Relaxed structures: MgZnO2

The crystal structure of MgZnO2 was changed from P4mm to P3m1 or R-3m. The composition was held, and the atoms and the lattice relaxed within each structure's symmetry.

MgZnO2 (P4mm), relaxed in r2SCAN (VASP):
{"group": "P4mm", "cell": {"a": 2.999, "c": 12.708}, "sites": [["Mg", "1a", 0, 0, 0.0012], ["Mg", "1a", 0, 0, 0.3324], ["Mg", "1b", 0.5, 0.5, 0.4997], ["O", "1a", 0, 0, 0.1673], ["O", "1a", 0, 0, 0.4974], ["O", "1a", 0, 0, 0.835], ["O", "1b", 0.5, 0.5, 0.0009], ["O", "1b", 0.5, 0.5, 0.335], ["O", "1b", 0.5, 0.5, 0.6645], ["Zn", "1a", 0, 0, 0.6659], ["Zn", "1b", 0.5, 0.5, 0.1678], ["Zn", "1b", 0.5, 0.5, 0.8331]]}
